Relaxed structures: Cd4Zn2Se5Te

In Cd4Zn2Se5Te, a fraction x of the Zn atoms was replaced by Hg. Every composition used one cell of 12 atoms with 2 of these sites, and the atoms and the lattice relaxed.

Cd4Zn2Se5Te (Cm), relaxed in PBEsol (VASP):
{"group": "Cm", "cell": {"a": 15.73, "b": 4.24, "c": 10.138, "beta": 105.48}, "sites": [["Cd", "2a", 0.0608, 0, 0.6135], ["Cd", "2a", 0.1116, 0, 0.229], ["Cd", "2a", 0.2253, 0.5, 0.9476], ["Cd", "2a", 0.4412, 0, 0.8864], ["Se", "2a", 0.0082, 0.5, 0.1556], ["Se", "2a", 0.071, 0.5, 0.7691], ["Se", "2a", 0.1908, 0, 0.4948], ["Se", "2a", 0.2409, 0, 0.1049], ["Se", "2a", 0.3422, 0.5, 0.8037], ["Te", "2a", 0.3972, 0.5, 0.421], ["Zn", "2a", 0.2753, 0.5, 0.5556], ["Zn", "2a", 0.3871, 0, 0.267]]}

Cd4ZnHgSe5Te (Cm), relaxed in PBEsol (VASP):
{"group": "Cm", "cell": {"a": 15.974, "b": 4.297, "c": 10.266, "beta": 105.71}, "sites": [["Cd", "2a", 0.0631, 0, 0.6158], ["Cd", "2a", 0.1144, 0, 0.2284], ["Cd", "2a", 0.2223, 0.5, 0.9435], ["Cd", "2a", 0.441, 0, 0.8808], ["Hg", "2a", 0.3905, 0, 0.2682], ["Se", "2a", 0.0165, 0.5, 0.1466], ["Se", "2a", 0.07, 0.5, 0.7657], ["Se", "2a", 0.1894, 0, 0.4949], ["Se", "2a", 0.2342, 0, 0.0932], ["Se", "2a", 0.3418, 0.5, 0.8079], ["Te", "2a", 0.3967, 0.5, 0.4403], ["Zn", "2a", 0.2717, 0.5, 0.563]]}

Cd4ZnHgSe5Te (Cm), relaxed in r2SCAN (VASP):
{"group": "Cm", "cell": {"a": 16.099, "b": 4.328, "c": 10.348, "beta": 105.72}, "sites": [["Cd", "2a", 0.063, 0, 0.6163], ["Cd", "2a", 0.1147, 0, 0.2285], ["Cd", "2a", 0.2223, 0.5, 0.9437], ["Cd", "2a", 0.4406, 0, 0.8804], ["Hg", "2a", 0.3911, 0, 0.2685], ["Se", "2a", 0.0167, 0.5, 0.1462], ["Se", "2a", 0.07, 0.5, 0.7662], ["Se", "2a", 0.1893, 0, 0.4952], ["Se", "2a", 0.2345, 0, 0.0933], ["Se", "2a", 0.3413, 0.5, 0.807], ["Te", "2a", 0.3965, 0.5, 0.4402], ["Zn", "2a", 0.2716, 0.5, 0.5627]]}

Cd4Hg2Se5Te (Cm), relaxed in PBEsol (VASP):
{"group": "Cm", "cell": {"a": 16.145, "b": 4.368, "c": 10.394, "beta": 105.54}, "sites": [["Cd", "2a", 0.0604, 0, 0.6217], ["Cd", "2a", 0.1123, 0, 0.223], ["Cd", "2a", 0.2222, 0.5, 0.9467], ["Cd", "2a", 0.4436, 0, 0.8854], ["Hg", "2a", 0.2726, 0.5, 0.5612], ["Hg", "2a", 0.3905, 0, 0.2617], ["Se", "2a", 0.0184, 0.5, 0.1462], ["Se", "2a", 0.0709, 0.5, 0.7681], ["Se", "2a", 0.1772, 0, 0.4864], ["Se", "2a", 0.234, 0, 0.0932], ["Se", "2a", 0.3472, 0.5, 0.8242], ["Te", "2a", 0.4024, 0.5, 0.4306]]}
